Computed properties of Ag2Bi (R-3m)

Ag2Bi was derived from Ag2In (R-3m; itself made from Ag by substitution) by replacing In by Bi.

How was it computed?
Structure relaxed by PBEsol in the program VASP. Relaxed separately: the machine-learned potential PET-OMAD-S.

Computing times, on virtual CPUs of a shared server
Method | k-points | One run
PBEsol (VASP) | 15×15×15 | 94 s on 1 CPU
r2SCAN (VASP) | 15×15×15 | 3.2 min on 2 CPUs
PET-OMAD-S | n/a | under 1 s on 1 CPU
One run is the wall time to compute the 3-atom cell from scratch, at fixed geometry with those k-points, plus any analysis of its bands, orbitals and charges, which differs between methods.

A machine-learned potential finds that this structure, once disturbed, distorts and gains at least 87 meV per atom. The plasma energy is the unscreened one, from the bands' slopes on the Fermi surface, which was sampled on a fine grid of its own, and not on the k-mesh. It is not the plasmon's energy, which is shifted by transitions between bands. Among metals that have been measured, Drude fits to optical data mostly come within 10% of such values for simple and noble metals. They are up to about 40% lower for transition metals and their compounds, and lower still for strongly correlated ones. The mean over directions is a root mean square. Spin-orbit coupling can matter with Bi: in tests on metals with 5d elements, it lowered the plasma energy by 5% typically and 17% at most. The product ρλ of resistivity and mean free path follows from the Fermi surface alone, which was sampled on a fine grid of its own, and not on the k-mesh. It assumes one mean free path λ for all electrons, and gives neither ρ nor λ by itself. The smaller it is, the less resistivity a thin film's or wire's surfaces add. As a guide to real films it is rough: among metals that have been measured, fits to resistivity against thickness match it for some, and are larger for most, at times tenfold. The mean over directions is a harmonic one. Spin-orbit coupling can matter with Bi: in tests on W and Pt, it raised ρλ by 10 to 25%.

What does the calculation predict?
Method | Formation energy (eV/atom) | Volume per atom (Å³) | Drude plasma energy (mean over directions), in eV | Resistivity times mean free path, ρλ (mean over directions), in 10⁻¹⁶ Ω m²
PBEsol | 0.161 | 21.47 | 7.30 | 11.47
PET-OMAD-S | 0.174 | 21.46 | n/a | n/a

It has no band gap in PBEsol, and the states at the Fermi level are mainly Bi p and Ag d.

What is known of its stability?
At 0 K, PET-OMAD-S finds a vibration that is very soft or unstable. In PBEsol it is unstable against its elements.

Where are the atoms?
The crystal is trigonal (R-3m). Its primitive cell in fractional coordinates:
a, b, c = 3.296, 3.296, 7.108 Å; α, β, γ = 90°, 103.41°, 120°
Ag 0.5678 0.7839 0.3517
Ag 0.4322 0.2161 0.6483
Bi 0 0 0